Relaxed structures: CaSnO3

In CaSnO3, every Sn atom was replaced by Ti, Ge or Pb. Each began in the structure of CaSnO3, and the atoms and the lattice relaxed within its symmetry.

CaSnO3 (R-3), relaxed in TM (VASP):
{"group": "R-3", "cell": {"a": 5.539, "c": 15.276}, "sites": [["Ca", "6c", 0, 0, 0.1373], ["O", "18f", 0.0208, 0.631, 0.9231], ["Sn", "6c", 0, 0, 0.3467]]}

CaSnO3 (R-3), relaxed in PBE0 (our DFT code):
{"group": "R-3", "cell": {"a": 5.492, "c": 15.322}, "sites": [["Ca", "6c", 0, 0, 0.1375], ["O", "18f", 0.0191, 0.6307, 0.9245], ["Sn", "6c", 0, 0, 0.3453]]}

CaTiO3 (R-3), relaxed in r2SCAN (our DFT code):
{"group": "R-3", "cell": {"a": 5.285, "c": 15.008}, "sites": [["Ca", "6c", 0, 0, 0.1369], ["O", "18f", 0.0099, 0.6113, 0.9252], ["Ti", "6c", 0, 0, 0.3504]]}

CaTiO3 (R-3), relaxed in TM (VASP):
{"group": "R-3", "cell": {"a": 5.316, "c": 14.999}, "sites": [["Ca", "6c", 0, 0, 0.1356], ["O", "18f", 0.0117, 0.4016, 0.9245], ["Ti", "6c", 0, 0, 0.3495]]}

CaTiO3 (R-3), relaxed in PBE0 (our DFT code):
{"group": "R-3", "cell": {"a": 5.268, "c": 15.042}, "sites": [["Ca", "6c", 0, 0, 0.1369], ["O", "18f", 0.0095, 0.3984, 0.9258], ["Ti", "6c", 0, 0, 0.3498]]}

CaGeO3 (R-3), relaxed in r2SCAN (our DFT code):
{"group": "R-3", "cell": {"a": 5.146, "c": 15.143}, "sites": [["Ca", "6c", 0, 0, 0.1352], ["Ge", "6c", 0, 0, 0.3408], ["O", "18f", 0.0098, 0.398, 0.9287]]}

CaGeO3 (R-3), relaxed in r2SCAN+rVV10 (our DFT code):
{"group": "R-3", "cell": {"a": 5.136, "c": 15.076}, "sites": [["Ca", "6c", 0, 0, 0.1353], ["Ge", "6c", 0, 0, 0.341], ["O", "18f", 0.0098, 0.6116, 0.9284]]}

CaGeO3 (R-3), relaxed in TM (VASP):
{"group": "R-3", "cell": {"a": 5.18, "c": 15.16}, "sites": [["Ca", "6c", 0, 0, 0.1349], ["Ge", "6c", 0, 0, 0.341], ["O", "18f", 0.0099, 0.4001, 0.9278]]}

CaGeO3 (R-3), relaxed in PBE0 (our DFT code):
{"group": "R-3", "cell": {"a": 5.14, "c": 15.151}, "sites": [["Ca", "6c", 0, 0, 0.1351], ["Ge", "6c", 0, 0, 0.3407], ["O", "18f", 0.0099, 0.3979, 0.929]]}

CaGeO3 (R-3), relaxed in HSE06 (our DFT code):
{"group": "R-3", "cell": {"a": 5.14, "c": 15.157}, "sites": [["Ca", "6c", 0, 0, 0.135], ["Ge", "6c", 0, 0, 0.3407], ["O", "18f", 0.0099, 0.3978, 0.9291]]}

CaGeO3 (R-3), relaxed in LDA (CP2K):
{"group": "R-3", "cell": {"a": 5.107, "c": 14.951}, "sites": [["Ca", "6c", 0, 0, 0.1353], ["Ge", "6c", 0, 0, 0.3417], ["O", "18f", 0.0106, 0.3993, 0.9282]]}

CaPbO3 (R-3), relaxed in TM (VASP):
{"group": "R-3", "cell": {"a": 5.746, "c": 15.333}, "sites": [["Ca", "6c", 0, 0, 0.1392], ["O", "18f", 0.022, 0.3038, 0.2532], ["Pb", "6c", 0, 0, 0.3525]]}

CaPbO3 (R-3), relaxed in PBE0 (our DFT code):
{"group": "R-3", "cell": {"a": 5.682, "c": 15.383}, "sites": [["Ca", "6c", 0, 0, 0.1393], ["O", "18f", 0.0246, 0.307, 0.2549], ["Pb", "6c", 0, 0, 0.3506]]}

CaPbO3 (R-3), relaxed in LDA (CP2K):
{"group": "R-3", "cell": {"a": 5.622, "c": 15.089}, "sites": [["Ca", "6c", 0, 0, 0.1385], ["O", "18f", 0.0261, 0.7198, 0.2538], ["Pb", "6c", 0, 0, 0.3515]]}

CaPbO3 (R-3), held on the lattice of CaSnO3, relaxed in r2SCAN (our DFT code):
{"group": "R-3", "cell": {"a": 5.502, "c": 15.301}, "sites": [["Ca", "6c", 0, 0, 0.1409], ["O", "18f", 0.0198, 0.3046, 0.2533], ["Pb", "6c", 0, 0, 0.3513]]}

CaPbO3 (R-3), held on the lattice of CaSnO3, relaxed in PBEsol (our DFT code):
{"group": "R-3", "cell": {"a": 5.504, "c": 15.232}, "sites": [["Ca", "6c", 0, 0, 0.1405], ["O", "18f", 0.0188, 0.7154, 0.2526], ["Pb", "6c", 0, 0, 0.3517]]}

CaPbO3 (R-3), held on the lattice of CaSnO3, relaxed in r2SCAN+rVV10 (our DFT code):
{"group": "R-3", "cell": {"a": 5.491, "c": 15.22}, "sites": [["Ca", "6c", 0, 0, 0.1406], ["O", "18f", 0.0195, 0.7154, 0.2531], ["Pb", "6c", 0, 0, 0.3517]]}

CaPbO3 (R-3), held on the lattice of CaSnO3, relaxed in TM (VASP):
{"group": "R-3", "cell": {"a": 5.538, "c": 15.277}, "sites": [["Ca", "6c", 0, 0, 0.1399], ["O", "18f", 0.0199, 0.3029, 0.2525], ["Pb", "6c", 0, 0, 0.3523]]}

CaPbO3 (R-3), held on the lattice of CaSnO3, relaxed in PBE0 (our DFT code):
{"group": "R-3", "cell": {"a": 5.492, "c": 15.323}, "sites": [["Ca", "6c", 0, 0, 0.1409], ["O", "18f", 0.0213, 0.7155, 0.2541], ["Pb", "6c", 0, 0, 0.3508]]}

CaPbO3 (R-3), held on the lattice of CaSnO3, relaxed in HSE06 (our DFT code):
{"group": "R-3", "cell": {"a": 5.492, "c": 15.33}, "sites": [["Ca", "6c", 0, 0, 0.1409], ["O", "18f", 0.0213, 0.7154, 0.2541], ["Pb", "6c", 0, 0, 0.3507]]}

CaPbO3 (R-3), held on the lattice of CaSnO3, relaxed in LDA (CP2K):
{"group": "R-3", "cell": {"a": 5.459, "c": 15.065}, "sites": [["Ca", "6c", 0, 0, 0.1396], ["O", "18f", 0.0246, 0.3059, 0.2534], ["Pb", "6c", 0, 0, 0.3513]]}
